Rb2AcYTe3S (Pm)

Rb2AcYTe3S was derived from Rb2AcYSe4 (P2/m) by replacing Se by Te, then replacing 25% of the Te by S in an ordered pattern.

How was it computed?
The geometry is from r2SCAN (our DFT code, 590 eV cutoff) under symmetry constraints. Single-point runs followed with the hybrid HSE06 (VASP). Values from PBEsol (our DFT code) follow a separate relaxation.

Computing times, on virtual CPUs of a shared AMD EPYC server
Method | k-points | One run
r2SCAN (our DFT code) | 4×6×3 | 1.9 min on 1 CPU
PBEsol (our DFT code) | 4×6×3 | 96 s on 1 CPU
TM (VASP) | 4×6×3 | not given
HSE06 (VASP) | 2×3×2 | not given
DD-RSH-CAM (VASP) | 2×3×2 | not given
One run is the wall time to compute the 8-atom cell from scratch, at fixed geometry with those k-points, plus any analysis of its bands, orbitals and charges, which differs between methods. One run of DD-RSH-CAM (VASP) leaves out the run for its permittivity.

Spin-orbit coupling is left out of the properties listed below, though the crystal holds Ac and Te. The formation energy's elemental references include the S8 molecule.

Where are the atoms?
The crystal is monoclinic (Pm). Its primitive cell in extended XYZ format, in Å:
8
Lattice="7.9638 0 0.0909 0 4.5751 0 -2.5429 0 8.4011" pbc="T T T"
S -0.106 0 5.643
Te 5.449 0 2.593
Te 1.254 2.288 2.429
Te 4.167 2.288 6.157
Rb -2.389 0 8.344
Rb 3.96 2.288 0.057
Y -1.214 2.288 4.301
Ac 2.599 0 4.352

What does the calculation predict?
Band gap (eV): r2SCAN gives 1.90, HSE06 gives 2.28, PBEsol gives 1.39
Formation energy (eV/atom): r2SCAN gives −1.787, PBEsol gives −1.493
Volume per atom (Å³): r2SCAN gives 38.39, PBEsol gives 36.83
Mean static permittivity: r2SCAN gives 13.1, PBEsol gives 13.9
Bulk modulus (GPa): PBEsol gives 26

In r2SCAN the gap is indirect; the valence edge is mainly Te p; the conduction edge is mainly Y d and Ac d.

What is known of its stability?
At 0 K, r2SCAN finds no imaginary vibration at the zone centre. Its r2SCAN energy of mixing from Rb2AcYTe4 and Rb2AcYS4 in the P2/m structure is +41 meV/atom.